Relaxed structures: Mg2Pb2SSe3

In Mg2Pb2SSe3, every Mg atom was replaced by Be, Zn, Sn or Hg. Each began in the structure of Mg2Pb2SSe3, and the atoms and the lattice relaxed within its symmetry.

Be2Pb2SSe3 (P3m1), unstable to distortion according to a learned potential, relaxed in PBEsol (GPAW):
{"group": "P3m1", "cell": {"a": 3.793, "c": 15.527}, "sites": [["Be", "1b", "1/3", "2/3", 0.9784], ["Be", "1c", "2/3", "1/3", 0.7893], ["Pb", "1b", "1/3", "2/3", 0.535], ["Pb", "1c", "2/3", "1/3", 0.2185], ["S", "1b", "1/3", "2/3", 0.1177], ["Se", "1b", "1/3", "2/3", 0.7487], ["Se", "1c", "2/3", "1/3", 0.4242], ["Se", "1c", "2/3", "1/3", 0.9398]]}

Zn2Pb2SSe3 (P3m1), unstable to distortion according to a learned potential, relaxed in PBEsol (GPAW):
{"group": "P3m1", "cell": {"a": 4.057, "c": 15.67}, "sites": [["Pb", "1b", "1/3", "2/3", 0.5271], ["Pb", "1c", "2/3", "1/3", 0.226], ["S", "1b", "1/3", "2/3", 0.1368], ["Se", "1b", "1/3", "2/3", 0.7324], ["Se", "1c", "2/3", "1/3", 0.4254], ["Se", "1c", "2/3", "1/3", 0.9403], ["Zn", "1b", "1/3", "2/3", 0.9843], ["Zn", "1c", "2/3", "1/3", 0.7795]]}

Zn2Pb2SSe3 (P3m1), unstable to distortion according to a learned potential, relaxed in r2SCAN (VASP):
{"group": "P3m1", "cell": {"a": 4.084, "c": 15.93}, "sites": [["Pb", "1b", "1/3", "2/3", 0.5266], ["Pb", "1c", "2/3", "1/3", 0.2236], ["S", "1b", "1/3", "2/3", 0.1356], ["Se", "1b", "1/3", "2/3", 0.735], ["Se", "1c", "2/3", "1/3", 0.4266], ["Se", "1c", "2/3", "1/3", 0.9409], ["Zn", "1b", "1/3", "2/3", 0.9829], ["Zn", "1c", "2/3", "1/3", 0.7806]]}

Zn2Pb2SSe3 (P3m1), unstable to distortion according to a learned potential, relaxed in SOGGA11 (VASP):
{"group": "P3m1", "cell": {"a": 4.253, "c": 15.984}, "sites": [["Pb", "1b", "1/3", "2/3", 0.5246], ["Pb", "1c", "2/3", "1/3", 0.2195], ["S", "1b", "1/3", "2/3", 0.1371], ["Se", "1b", "1/3", "2/3", 0.739], ["Se", "1c", "2/3", "1/3", 0.4279], ["Se", "1c", "2/3", "1/3", 0.9427], ["Zn", "1b", "1/3", "2/3", 0.9783], ["Zn", "1c", "2/3", "1/3", 0.7827]]}

Sn2Pb2SSe3 (P3m1), unstable to distortion according to a learned potential, relaxed in PBEsol (GPAW):
{"group": "P3m1", "cell": {"a": 5.021, "c": 12.077}, "sites": [["Pb", "1b", "1/3", "2/3", 0.4717], ["Pb", "1c", "2/3", "1/3", 0.2197], ["S", "1b", "1/3", "2/3", 0.2086], ["Se", "1b", "1/3", "2/3", 0.7179], ["Se", "1c", "2/3", "1/3", 0.4663], ["Se", "1c", "2/3", "1/3", 0.9645], ["Sn", "1b", "1/3", "2/3", 0.9794], ["Sn", "1c", "2/3", "1/3", 0.7236]]}

Sn2Pb2SSe3 (P3m1), unstable to distortion according to a learned potential, relaxed in SOGGA11 (VASP):
{"group": "P3m1", "cell": {"a": 5.14, "c": 12.081}, "sites": [["Pb", "1b", "1/3", "2/3", 0.4666], ["Pb", "1c", "2/3", "1/3", 0.2169], ["S", "1b", "1/3", "2/3", 0.2131], ["Se", "1b", "1/3", "2/3", 0.7228], ["Se", "1c", "2/3", "1/3", 0.4723], ["Se", "1c", "2/3", "1/3", 0.9661], ["Sn", "1b", "1/3", "2/3", 0.9734], ["Sn", "1c", "2/3", "1/3", 0.7206]]}

Hg2Pb2SSe3 (P3m1), unstable to distortion according to a learned potential, relaxed in PBEsol (GPAW):
{"group": "P3m1", "cell": {"a": 4.359, "c": 15.689}, "sites": [["Hg", "1b", "1/3", "2/3", 0.9934], ["Hg", "1c", "2/3", "1/3", 0.7683], ["Pb", "1b", "1/3", "2/3", 0.516], ["Pb", "1c", "2/3", "1/3", 0.2333], ["S", "1b", "1/3", "2/3", 0.1598], ["Se", "1b", "1/3", "2/3", 0.7139], ["Se", "1c", "2/3", "1/3", 0.426], ["Se", "1c", "2/3", "1/3", 0.941]]}

Hg2Pb2SSe3 (P3m1), unstable to distortion according to a learned potential, relaxed in r2SCAN (VASP):
{"group": "P3m1", "cell": {"a": 4.383, "c": 15.98}, "sites": [["Hg", "1b", "1/3", "2/3", 0.9916], ["Hg", "1c", "2/3", "1/3", 0.7691], ["Pb", "1b", "1/3", "2/3", 0.5162], ["Pb", "1c", "2/3", "1/3", 0.2319], ["S", "1b", "1/3", "2/3", 0.1583], ["Se", "1b", "1/3", "2/3", 0.716], ["Se", "1c", "2/3", "1/3", 0.4271], ["Se", "1c", "2/3", "1/3", 0.9415]]}

Hg2Pb2SSe3 (P3m1), unstable to distortion according to a learned potential, relaxed in SOGGA11 (VASP):
{"group": "P3m1", "cell": {"a": 4.566, "c": 16.226}, "sites": [["Hg", "1b", "1/3", "2/3", 0.9937], ["Hg", "1c", "2/3", "1/3", 0.7658], ["Pb", "1b", "1/3", "2/3", 0.5114], ["Pb", "1c", "2/3", "1/3", 0.2318], ["S", "1b", "1/3", "2/3", 0.1643], ["Se", "1b", "1/3", "2/3", 0.7132], ["Se", "1c", "2/3", "1/3", 0.4286], ["Se", "1c", "2/3", "1/3", 0.943]]}
